Relaxed structures: MgCd3S2Se2

In MgCd3S2Se2, one Se atom in 8 was replaced by P, Sb or Te. All runs used one cell of 32 atoms, in which the atoms and the lattice relaxed.

MgCd3S2Se2 (Amm2), relaxed in r2SCAN:
{"group": "Amm2", "cell": {"a": 4.21, "b": 8.432, "c": 11.89}, "sites": [["Cd", "2a", 0, 0, 0.4959], ["Cd", "4e", 0.5, 0.2485, 0.756], ["Mg", "2a", 0, 0, 0.9917], ["S", "2b", 0.5, 0, 0.3753], ["S", "2b", 0.5, 0, 0.8809], ["Se", "4d", 0, 0.2434, 0.1222]]}

MgCd3S2Se2 (Amm2), relaxed in r2SCAN+D3(BJ)-ATM:
{"group": "Amm2", "cell": {"a": 4.194, "b": 8.398, "c": 11.839}, "sites": [["Cd", "2a", 0, 0, 0.4959], ["Cd", "4e", 0.5, 0.2484, 0.756], ["Mg", "2a", 0, 0, 0.9916], ["S", "2b", 0.5, 0, 0.3752], ["S", "2b", 0.5, 0, 0.881], ["Se", "4d", 0, 0.2432, 0.1221]]}

P substituting for Se in MgCd3S2Se2 (Amm2), 1 in 8, relaxed in r2SCAN:
32
Lattice="8.3073 0 0 -4.1536 -8.3973 -0.0079 0 -0.0112 -12.0226" pbc="T T T"
Se 0 -6.371 -10.56
Se 4.154 -6.352 -10.573
Se 0 -2.055 -10.562
Se 4.154 -2.045 -10.554
Cd -2.084 -6.291 -8.943
Cd 2.084 -6.291 -8.943
Cd 2.073 -2.11 -8.935
Cd 6.234 -2.11 -8.935
S -2.086 -8.398 -7.513
S 2.086 -8.398 -7.513
S 2.086 -4.206 -7.461
S 6.221 -4.206 -7.461
Mg 0 -4.191 -6.113
Mg 4.154 -4.205 -6.104
Cd 4.154 -0.023 -6.054
Cd 0 -0.114 -5.988
Se 0 -6.255 -4.556
Se 4.154 -6.264 -4.565
P 0 -2.188 -4.587
Se 4.154 -2.16 -4.498
Cd 1.932 -2.07 -2.964
Cd 6.375 -2.07 -2.964
Cd -2.083 -6.304 -2.938
Cd 2.083 -6.304 -2.938
S 2.076 -4.183 -1.515
S 6.231 -4.183 -1.515
S -2.079 -8.395 -1.447
S 2.079 -8.395 -1.447
Mg 4.154 -8.389 -0.102
Cd 4.154 -4.176 -0.053
Mg 4.154 -0.004 -0.104
Cd 0 -4.207 -0.047

P substituting for Se in MgCd3S2Se2 (Amm2), 1 in 8, relaxed in PBEsol:
32
Lattice="8.2563 0 0 -4.1281 -8.3364 -0.0037 0 -0.0053 -11.9185" pbc="T T T"
Se 0 -6.314 -10.458
Se 4.128 -6.295 -10.469
Se 0 -2.039 -10.464
Se 4.128 -2.028 -10.453
Cd -2.07 -6.246 -8.859
Cd 2.07 -6.246 -8.859
Cd 2.059 -2.084 -8.852
Cd 6.197 -2.084 -8.852
S -2.075 -8.332 -7.437
S 2.075 -8.332 -7.437
S 2.071 -4.169 -7.412
S 6.185 -4.169 -7.412
Mg 0 -4.159 -6.058
Mg 4.128 -4.165 -6.057
Cd 4.128 -0.026 -6
Cd 0 -0.113 -5.926
Se 0 -6.218 -4.506
Se 4.128 -6.217 -4.519
P 0 -2.166 -4.542
Se 4.128 -2.135 -4.445
Cd -2.071 -6.253 -2.91
Cd 2.071 -6.253 -2.91
Cd 1.919 -2.062 -2.939
Cd 6.337 -2.062 -2.939
S -2.067 -8.333 -1.453
S 2.067 -8.333 -1.453
S 2.065 -4.153 -1.495
S 6.191 -4.153 -1.495
Mg 4.128 -8.328 -0.107
Mg 4.128 -0.003 -0.114
Cd 0 -4.177 -0.046
Cd 4.128 -4.147 -0.046

P substituting for Se in MgCd3S2Se2 (Amm2), 1 in 8, relaxed in r2SCAN+D3(BJ)-ATM:
32
Lattice="8.2689 0 0 -4.1345 -8.3611 -0.0089 0 -0.0127 -11.9782" pbc="T T T"
Se 0 -6.347 -10.522
Se 4.134 -6.328 -10.536
Se 0 -2.046 -10.525
Se 4.134 -2.036 -10.515
Cd -2.075 -6.264 -8.91
Cd 2.075 -6.264 -8.91
Cd 2.063 -2.102 -8.901
Cd 6.206 -2.102 -8.901
S -2.077 -8.363 -7.486
S 2.077 -8.363 -7.486
S 2.077 -4.188 -7.433
S 6.192 -4.188 -7.433
Mg 0 -4.176 -6.093
Mg 4.134 -4.186 -6.081
Cd 0 -0.114 -5.964
Cd 4.134 -0.026 -6.029
Se 4.134 -6.237 -4.551
P 0 -2.184 -4.573
Se 0 -6.228 -4.541
Se 4.134 -2.154 -4.478
Cd 1.922 -2.059 -2.954
Cd 6.347 -2.059 -2.954
Cd -2.073 -6.277 -2.927
Cd 2.073 -6.277 -2.927
S 2.067 -4.165 -1.511
S 6.202 -4.165 -1.511
S -2.069 -8.359 -1.443
S 2.069 -8.359 -1.443
Mg 4.134 -8.353 -0.104
Cd 4.134 -4.157 -0.051
Mg 4.134 -0.003 -0.104
Cd 0 -4.189 -0.047

P substituting for Se in MgCd3S2Se2 (Amm2), 1 in 8, relaxed in HSE06:
32
Lattice="8.3293 0 0 -4.1646 -8.3952 -0.0116 0 -0.0165 -12.049" pbc="T T T"
Se 0 -6.375 -10.581
Se 4.165 -6.357 -10.592
Se 0 -2.059 -10.582
Se 4.165 -2.053 -10.578
Cd -2.089 -6.299 -8.97
Cd 2.089 -6.299 -8.97
Cd 2.082 -2.114 -8.962
Cd 6.247 -2.114 -8.962
S 2.091 -4.211 -7.481
S 6.238 -4.211 -7.481
S 2.076 -0.01 -7.52
S 6.253 -0.01 -7.52
Mg 0 -4.185 -6.137
Mg 4.165 -4.212 -6.127
Cd 4.165 -0.013 -6.072
Cd 0 -0.099 -6.02
Se 4.165 -6.267 -4.571
Se 0 -6.247 -4.567
P 0 -2.181 -4.598
Se 4.165 -2.161 -4.516
Cd 1.947 -2.075 -2.959
Cd 6.383 -2.075 -2.959
Cd -2.085 -6.301 -2.949
Cd 2.085 -6.301 -2.949
S -2.084 -8.391 -1.453
S 2.084 -8.391 -1.453
S 2.08 -4.19 -1.514
S 6.249 -4.19 -1.514
Mg 4.165 -8.386 -0.104
Cd 4.165 -4.178 -0.055
Mg 4.165 -0.002 -0.102
Cd 0 -4.204 -0.044

Sb substituting for Se in MgCd3S2Se2 (Amm2), 1 in 8, spin-polarized, relaxed in r2SCAN:
32
Lattice="8.338 0 0 -4.169 -8.452 -0.0186 0 -0.0264 -12.1363" pbc="T T T"
Cd 4.169 -4.258 -12.137
Se 0 -6.386 -10.668
Se 4.169 -6.445 -10.682
Se 0 -2.082 -10.669
Se 4.169 -2.076 -10.658
Cd -2.094 -6.357 -9.077
Cd 2.094 -6.357 -9.077
Cd 2.079 -2.137 -9.035
Cd 6.259 -2.137 -9.035
S -2.055 -8.458 -7.638
S 2.055 -8.458 -7.638
S 2.127 -4.271 -7.589
S 6.211 -4.271 -7.589
Mg 0 -4.416 -6.341
Cd 4.169 -8.391 -6.2
Mg 4.169 -4.228 -6.171
Cd 4.169 -0.055 -6.103
Sb 0 -2.224 -4.653
Se 0 -6.342 -4.609
Se 4.169 -6.264 -4.604
Se 4.169 -2.189 -4.54
Cd -2.086 -6.335 -2.973
Cd 2.086 -6.335 -2.973
Cd 2.077 -2.069 -2.84
Cd 6.261 -2.069 -2.84
S 2.107 -4.244 -1.492
S 6.231 -4.244 -1.492
S -2.063 -8.4 -1.422
S 2.063 -8.4 -1.422
Mg -4.169 -8.451 -0.111
Mg 0 -8.419 -0.061
Cd 0 -4.214 -0.06

Sb substituting for Se in MgCd3S2Se2 (Amm2), 1 in 8, spin-polarized, relaxed in PBEsol:
32
Lattice="8.2834 0 0 -4.1417 -8.3762 -0.0148 0 -0.0207 -12.0579" pbc="T T T"
Cd 4.142 -4.216 -12.054
Se 4.142 -6.382 -10.604
Se 0 -6.318 -10.587
Se 0 -2.063 -10.588
Se 4.142 -2.058 -10.58
Cd -2.082 -6.301 -9.013
Cd 2.082 -6.301 -9.013
Cd 2.066 -2.105 -8.973
Cd 6.217 -2.105 -8.973
S -2.041 -8.376 -7.575
S 2.041 -8.376 -7.575
S 2.118 -4.225 -7.557
S 6.165 -4.225 -7.557
Mg 0 -4.382 -6.319
Cd 4.142 -8.321 -6.153
Mg 4.142 -4.183 -6.131
Cd 4.142 -0.05 -6.058
Se 0 -6.281 -4.566
Se 4.142 -6.215 -4.563
Sb 0 -2.212 -4.624
Se 4.142 -2.158 -4.495
Cd -2.073 -6.269 -2.95
Cd 2.073 -6.269 -2.95
Cd 2.059 -2.056 -2.82
Cd 6.225 -2.056 -2.82
S 2.093 -4.204 -1.473
S 6.191 -4.204 -1.473
S -2.049 -8.323 -1.431
S 2.049 -8.323 -1.431
Mg 0 -8.344 -0.065
Cd 0 -4.176 -0.055
Mg 0 -0.004 -0.106

Sb substituting for Se in MgCd3S2Se2 (Amm2), 1 in 8, spin-polarized, relaxed in r2SCAN+D3(BJ)-ATM:
32
Lattice="8.2995 0 0 -4.1497 -8.4155 -0.02 0 -0.0284 -12.0923" pbc="T T T"
Cd 4.15 -4.24 -12.091
Se 0 -6.362 -10.632
Se 4.15 -6.423 -10.647
Se 0 -2.074 -10.632
Se 4.15 -2.067 -10.62
Cd -2.085 -6.332 -9.044
Cd 2.085 -6.332 -9.044
Cd 2.068 -2.129 -9.001
Cd 6.231 -2.129 -9.001
S -2.044 -8.423 -7.611
S 2.044 -8.423 -7.611
S 2.119 -4.254 -7.563
S 6.181 -4.254 -7.563
Mg 0 -4.403 -6.323
Cd 4.15 -8.355 -6.177
Mg 4.15 -4.209 -6.148
Cd 4.15 -0.06 -6.077
Se 0 -6.315 -4.595
Se 4.15 -6.237 -4.589
Sb 0 -2.222 -4.64
Se 4.15 -2.184 -4.519
Cd -2.076 -6.306 -2.963
Cd 2.076 -6.306 -2.963
Cd 2.065 -2.057 -2.83
Cd 6.235 -2.057 -2.83
S 2.098 -4.225 -1.488
S 6.202 -4.225 -1.488
S -2.053 -8.362 -1.419
S 2.053 -8.362 -1.419
Mg 0 -8.383 -0.063
Cd 0 -4.196 -0.061
Mg 0 0 -0.095

Te substituting for Se in MgCd3S2Se2 (Amm2), 1 in 8, relaxed in r2SCAN:
32
Lattice="8.4617 0 0 -4.2309 -8.474 -0.0042 0 -0.0059 -11.9361" pbc="T T T"
Se 0 -6.387 -10.485
Se 4.231 -6.443 -10.485
Se 0 -2.069 -10.481
Se 4.231 -2.068 -10.472
Cd -2.117 -6.352 -8.916
Cd 2.117 -6.352 -8.916
Cd 2.11 -2.132 -8.886
Cd 6.351 -2.132 -8.886
S -2.094 -8.465 -7.489
S 2.094 -8.465 -7.489
S 2.136 -4.259 -7.428
S 6.325 -4.259 -7.428
Mg 0 -4.378 -6.173
Cd 4.231 -8.368 -6.098
Mg 4.231 -4.228 -6.072
Cd 4.231 -0.03 -6.016
Se 0 -6.344 -4.51
Se 4.231 -6.264 -4.506
Te 0 -2.175 -4.514
Se 4.231 -2.183 -4.504
Cd -2.116 -6.363 -2.916
Cd 2.116 -6.363 -2.916
Cd 2.197 -2.098 -2.824
Cd 6.265 -2.098 -2.824
S 2.135 -4.256 -1.46
S 6.327 -4.256 -1.46
S -2.097 -8.447 -1.393
S 2.097 -8.447 -1.393
Mg 0 -8.452 -0.064
Cd 0 -4.222 -0.065
Mg 0 -0.008 -0.104
Cd 4.231 -4.252 -0.01

Te substituting for Se in MgCd3S2Se2 (Amm2), 1 in 8, relaxed in PBEsol:
32
Lattice="8.4129 0 0 -4.2064 -8.4012 -0.002 0 -0.0029 -11.8464" pbc="T T T"
Se 4.206 -6.382 -10.398
Se 0 -6.324 -10.395
Se 0 -2.052 -10.391
Se 4.206 -2.053 -10.384
Cd -2.106 -6.301 -8.846
Cd 2.106 -6.301 -8.846
Cd 2.099 -2.105 -8.817
Cd 6.314 -2.105 -8.817
S -2.083 -8.39 -7.421
S 2.083 -8.39 -7.421
S 2.127 -4.218 -7.388
S 6.286 -4.218 -7.388
Mg 0 -4.345 -6.142
Cd 4.206 -8.3 -6.046
Mg 4.206 -4.19 -6.033
Cd 4.206 -0.025 -5.967
Se 0 -6.289 -4.463
Se 4.206 -6.216 -4.461
Te 0 -2.16 -4.477
Se 4.206 -2.156 -4.459
Cd -2.104 -6.302 -2.891
Cd 2.104 -6.302 -2.891
Cd 2.181 -2.084 -2.804
Cd 6.232 -2.084 -2.804
S -2.085 -8.373 -1.399
S 2.085 -8.373 -1.399
S 2.121 -4.217 -1.442
S 6.292 -4.217 -1.442
Mg 0 -8.38 -0.071
Cd 0 -4.185 -0.061
Mg 0 -0.011 -0.116
Cd 4.206 -4.216 -0.009

Te substituting for Se in MgCd3S2Se2 (Amm2), 1 in 8, relaxed in r2SCAN+D3(BJ)-ATM:
32
Lattice="8.4279 0 0 -4.2139 -8.4394 -0.0042 0 -0.006 -11.8827" pbc="T T T"
Se 0 -6.361 -10.439
Se 4.214 -6.42 -10.439
Se 0 -2.059 -10.435
Se 4.214 -2.058 -10.426
Cd -2.109 -6.326 -8.876
Cd 2.109 -6.326 -8.876
Cd 2.102 -2.124 -8.845
Cd 6.326 -2.124 -8.845
S -2.086 -8.431 -7.456
S 2.086 -8.431 -7.456
S 2.128 -4.241 -7.394
S 6.3 -4.241 -7.394
Cd 4.214 -8.333 -6.071
Mg 0 -4.361 -6.148
Mg 4.214 -4.211 -6.047
Cd 4.214 -0.031 -5.988
Se 0 -6.317 -4.49
Se 4.214 -6.237 -4.486
Te 0 -2.168 -4.496
Se 4.214 -2.176 -4.485
Cd -2.108 -6.338 -2.902
Cd 2.108 -6.338 -2.902
Cd 2.189 -2.088 -2.81
Cd 6.239 -2.088 -2.81
S 2.127 -4.239 -1.454
S 6.301 -4.239 -1.454
S -2.089 -8.412 -1.385
S 2.089 -8.412 -1.385
Mg 0 -8.417 -0.065
Cd 0 -4.204 -0.065
Mg 0 -0.009 -0.106
Cd 4.214 -4.235 -0.007

Te substituting for Se in MgCd3S2Se2 (Amm2), 1 in 8, relaxed in HSE06:
32
Lattice="8.4693 0 0 -4.2347 -8.4795 -0.0035 0 -0.0049 -11.9621" pbc="T T T"
Se 0 -6.392 -10.505
Se 4.235 -6.443 -10.506
Se 0 -2.07 -10.502
Se 4.235 -2.07 -10.494
Cd -2.119 -6.359 -8.934
Cd 2.119 -6.359 -8.934
Cd 2.113 -2.129 -8.906
Cd 6.356 -2.129 -8.906
S -2.098 -8.47 -7.501
S 2.098 -8.47 -7.501
S 2.138 -4.26 -7.446
S 6.332 -4.26 -7.446
Mg 0 -4.377 -6.186
Cd 4.235 -8.377 -6.107
Mg 4.235 -4.231 -6.084
Cd 4.235 -0.026 -6.028
Se 0 -6.345 -4.518
Se 4.235 -6.271 -4.514
Te 0 -2.178 -4.524
Se 4.235 -2.181 -4.513
Cd -2.118 -6.364 -2.922
Cd 2.118 -6.364 -2.922
Cd 2.197 -2.102 -2.833
Cd 6.273 -2.102 -2.833
S 2.135 -4.257 -1.462
S 6.335 -4.257 -1.462
S -2.1 -8.453 -1.399
S 2.1 -8.453 -1.399
Mg 0 -8.459 -0.067
Cd 0 -4.227 -0.06
Mg 0 -0.008 -0.104
Cd 4.235 -4.255 -0.012
